Relaxed structures: Sc2InAlO6

In Sc2InAlO6, one Sc atom in 8 (site 2 of 2) was replaced by Ti, Sn or Er. All runs used one cell of 40 atoms, in which the atoms and the lattice relaxed.

Sc2InAlO6 (R3), relaxed in PBEsol:
{"group": "R3", "cell": {"a": 5.229, "c": 13.972}, "sites": [["Al", "3a", 0, 0, 0.8492], ["In", "3a", 0, 0, 0.3593], ["O", "9b", 0.0055, 0.2857, 0.7548], ["O", "9b", 0.0295, 0.6938, 0.9137], ["Sc", "3a", 0, 0, 0.1464], ["Sc", "3a", 0, 0, 0.6394]]}

Ti substituting for Sc (site 2 of 2) in Sc2InAlO6 (R3), 1 in 8, spin-polarized, relaxed in PBEsol:
{"group": "R3", "cell": {"a": 10.447, "c": 13.946}, "sites": [["Al", "3a", 0, 0, 0.1506], ["Al", "9b", 0.0009, 0.5015, 0.1504], ["In", "3a", 0, 0, 0.6391], ["In", "9b", 0.167, 0.8325, 0.9741], ["O", "9b", 0.0025, 0.3597, 0.2444], ["O", "9b", 0.0052, 0.8627, 0.2475], ["O", "9b", 0.014, 0.6689, 0.087], ["O", "9b", 0.0146, 0.1681, 0.087], ["O", "9b", 0.0239, 0.8295, 0.579], ["O", "9b", 0.159, 0.4915, 0.0863], ["O", "9b", 0.1669, 0.0151, 0.7521], ["O", "9b", 0.1694, 0.6927, 0.5785], ["Sc", "3a", 0, 0, 0.8529], ["Sc", "9b", 0.0002, 0.4998, 0.3604], ["Sc", "9b", 0.1669, 0.334, 0.1868], ["Ti", "3a", 0, 0, 0.357]]}

Sn substituting for Sc (site 2 of 2) in Sc2InAlO6 (R3), 1 in 8, spin-polarized, relaxed in PBEsol:
{"group": "R3", "cell": {"a": 10.513, "c": 13.987}, "sites": [["Al", "3a", 0, 0, 0.1495], ["Al", "9b", 0.1677, 0.8312, 0.4847], ["In", "3a", 0, 0, 0.6393], ["In", "9b", 0.0035, 0.5021, 0.6406], ["O", "9b", 0.0021, 0.36, 0.2459], ["O", "9b", 0.0139, 0.1662, 0.0864], ["O", "9b", 0.0145, 0.6679, 0.0862], ["O", "9b", 0.0237, 0.8305, 0.5773], ["O", "9b", 0.1395, 0.4714, 0.0856], ["O", "9b", 0.1428, 0.1425, 0.2441], ["O", "9b", 0.1632, 0.0126, 0.7529], ["O", "9b", 0.1708, 0.6944, 0.5786], ["Sc", "3a", 0, 0, 0.8528], ["Sc", "9b", 0.0005, 0.4992, 0.361], ["Sc", "9b", 0.0008, 0.4996, 0.8543], ["Sn", "3a", 0, 0, 0.3657]]}

Er substituting for Sc (site 2 of 2) in Sc2InAlO6 (R3), 1 in 8, spin-polarized, relaxed in PBEsol:
{"group": "R3", "cell": {"a": 10.5, "c": 14.018}, "sites": [["Al", "3a", 0, 0, 0.1494], ["Al", "9b", 0.1669, 0.3361, 0.4849], ["Er", "3a", 0, 0, 0.3666], ["In", "3a", 0, 0, 0.6419], ["In", "9b", 0.0027, 0.5014, 0.6403], ["O", "9b", 0.0001, 0.6826, 0.4186], ["O", "9b", 0.0027, 0.3601, 0.2468], ["O", "9b", 0.0143, 0.1665, 0.0854], ["O", "9b", 0.0236, 0.832, 0.577], ["O", "9b", 0.1408, 0.4725, 0.0872], ["O", "9b", 0.1437, 0.1429, 0.2419], ["O", "9b", 0.1627, 0.0111, 0.754], ["O", "9b", 0.1701, 0.6945, 0.5784], ["Sc", "3a", 0, 0, 0.8541], ["Sc", "9b", 0.0001, 0.4999, 0.361], ["Sc", "9b", 0.0011, 0.5001, 0.8537]]}

Er substituting for Sc (site 2 of 2) in Sc2InAlO6 (R3), 1 in 8, spin-polarized, relaxed in r2SCAN:
{"group": "R3", "cell": {"a": 10.515, "c": 14.04}, "sites": [["Al", "3a", 0, 0, 0.1499], ["Al", "9b", 0.1668, 0.3361, 0.4849], ["Er", "3a", 0, 0, 0.3676], ["In", "3a", 0, 0, 0.6426], ["In", "9b", 0.0028, 0.5015, 0.6409], ["O", "9b", 0.0007, 0.6836, 0.4184], ["O", "9b", 0.0015, 0.3593, 0.2464], ["O", "9b", 0.0147, 0.1658, 0.0854], ["O", "9b", 0.024, 0.8334, 0.5765], ["O", "9b", 0.1398, 0.4719, 0.087], ["O", "9b", 0.1443, 0.1426, 0.2421], ["O", "9b", 0.1631, 0.0121, 0.7539], ["O", "9b", 0.1689, 0.6939, 0.5781], ["Sc", "3a", 0, 0, 0.8545], ["Sc", "9b", 0, 0.4997, 0.3608], ["Sc", "9b", 0.0014, 0.5002, 0.8541]]}
